Relaxed structures: Ag7Cu2

Films of Ag7Cu2 were cut with (001), (010) or (100) faces. Each has the bulk's composition, and bare surfaces. Indices refer to the conventional cell of the ordered crystal (P-1). On the cubic axes of the simpler crystal in which Cu and Ag aren't told apart, (001) is of the type {531}, (010) is of the type {321} and (100) is of the type {731}. The in-plane lattice was held at the bulk's, and all atoms relaxed.

Ag7Cu2 (P-1), relaxed in r2SCAN:
{"group": "P-1", "cell": {"a": 4.933, "b": 4.941, "c": 6.194, "alpha": 84.33, "beta": 76.49, "gamma": 80.38}, "sites": [["Ag", "1a", 0, 0, 0], ["Ag", "2i", 0.2235, 0.4523, 0.1259], ["Ag", "2i", 0.3145, 0.6604, 0.6594], ["Ag", "2i", 0.4485, 0.9, 0.2328], ["Cu", "2i", 0.1041, 0.2134, 0.5556]]}

The (001) surface of Ag7Cu2 (P-1), 12.0 Å film, relaxed in r2SCAN:
18
Lattice="4.9421 0.0173 0 -0.839 4.8648 0 0 0 24.3584" pbc="T T F"
Cu 0.781 3.405 6.819
Ag 3.253 2.335 7.092
Ag 0.79 0.947 7.649
Ag 2.423 4.67 8.409
Ag -0.092 3.352 9.221
Ag 2.42 2.099 9.929
Ag -0.036 0.854 10.582
Ag 1.57 4.428 11.216
Cu 4.006 3.273 11.842
Cu 1.401 2.109 12.516
Ag 3.837 0.955 13.142
Ag 0.501 4.512 13.777
Ag 2.987 3.284 14.43
Ag 0.557 2.013 15.137
Ag 2.984 0.713 15.95
Ag -0.325 4.418 16.709
Ag 2.154 3.048 17.266
Cu -0.316 1.96 17.54

The (001) surface of Ag7Cu2 (P-1), 12.0 Å film, relaxed in PBEsol:
18
Lattice="4.8811 -0.0004 0 -0.8457 4.7706 0 0 0 24.3584" pbc="T T F"
Cu 0.72 3.404 6.809
Ag 3.161 2.326 7.104
Ag 0.729 0.984 7.681
Ag 2.332 4.612 8.436
Ag -0.136 3.331 9.214
Ag 2.343 2.095 9.918
Ag -0.081 0.878 10.576
Ag 1.489 4.373 11.22
Cu 3.91 3.209 11.848
Cu 1.412 2.047 12.511
Ag 3.833 0.883 13.139
Ag 0.522 4.378 13.783
Ag 2.979 3.161 14.44
Ag 0.577 1.926 15.144
Ag 2.99 0.644 15.922
Ag -0.288 4.272 16.677
Ag 2.161 2.93 17.254
Cu -0.279 1.852 17.549

The (010) surface of Ag7Cu2 (P-1), 9.6 Å film, relaxed in r2SCAN:
18
Lattice="4.9366 0.0489 0 -1.4984 6.002 0 0 0 22.1117" pbc="T T F"
Ag -0.736 5.412 6.552
Ag 1.733 4.242 7.045
Cu 4.041 3.072 7.773
Ag 1.577 1.742 8.033
Ag 4.029 0.486 8.536
Ag 0.106 5.092 9.165
Cu 2.504 3.803 9.704
Ag -0.085 2.526 10.273
Ag 2.421 1.305 10.823
Ag 3.362 5.846 11.289
Ag 0.932 4.576 11.839
Cu 3.279 3.348 12.408
Ag 0.741 2.011 12.947
Ag 3.253 0.663 13.576
Ag -0.73 5.361 14.079
Cu 1.742 4.079 14.339
Ag 4.05 2.91 15.067
Ag 1.583 1.691 15.56

The (010) surface of Ag7Cu2 (P-1), 9.6 Å film, relaxed in PBEsol:
18
Lattice="4.845 -0.0005 0 -1.5309 6.0241 0 0 0 22.1117" pbc="T T F"
Ag -0.748 5.398 6.614
Ag 1.668 4.181 7.132
Cu 3.977 3.002 7.806
Ag 1.568 1.687 8.079
Ag 3.968 0.413 8.572
Ag 0.046 5.077 9.205
Cu 2.429 3.762 9.751
Ag -0.075 2.518 10.271
Ag 2.375 1.26 10.821
Ag 3.23 5.842 11.291
Ag 0.835 4.585 11.841
Cu 3.176 3.339 12.361
Ag 0.714 2.026 12.906
Ag 3.168 0.665 13.54
Ag -0.808 5.415 14.032
Cu 1.628 4.1 14.306
Ag 3.937 2.92 14.979
Ag 1.508 1.705 15.498

The (100) surface of Ag7Cu2 (P-1), 9.3 Å film, relaxed in r2SCAN:
18
Lattice="6.1861 0.0466 0 -0.5192 4.9149 0 0 0 21.7772" pbc="T T F"
Ag 4.863 4.074 6.572
Ag 2.608 2.566 7.026
Ag -0.14 1.666 7.45
Cu 3.71 0.379 8.138
Ag 0.752 4.221 8.391
Cu 4.316 3.061 9.017
Ag 1.907 1.816 9.565
Ag 5.492 0.723 10.048
Ag 2.563 4.389 10.68
Ag -0.053 3.296 11.097
Ag 3.723 2.094 11.729
Ag 1.122 0.954 12.213
Cu 4.38 4.67 12.76
Ag 1.758 3.464 13.386
Cu 5.506 2.438 13.639
Ag 3.169 1.104 14.327
Ag 0.421 0.204 14.751
Ag 3.833 3.658 15.205

The (100) surface of Ag7Cu2 (P-1), 9.3 Å film, relaxed in PBEsol:
18
Lattice="6.2156 -0.0001 0 -0.5582 4.849 0 0 0 21.7772" pbc="T T F"
Ag 4.845 3.974 6.66
Ag 2.567 2.554 7.094
Ag -0.153 1.65 7.521
Cu 3.71 0.373 8.176
Ag 0.708 4.17 8.436
Cu 4.303 2.964 9.067
Ag 1.882 1.785 9.591
Ag 5.509 0.65 10.078
Ag 2.528 4.321 10.679
Ag -0.063 3.236 11.098
Ag 3.73 2.059 11.699
Ag 1.141 0.923 12.186
Cu 4.377 4.593 12.71
Ag 1.757 3.388 13.341
Cu 5.528 2.335 13.601
Ag 3.175 1.058 14.256
Ag 0.456 0.154 14.683
Ag 3.835 3.584 15.117
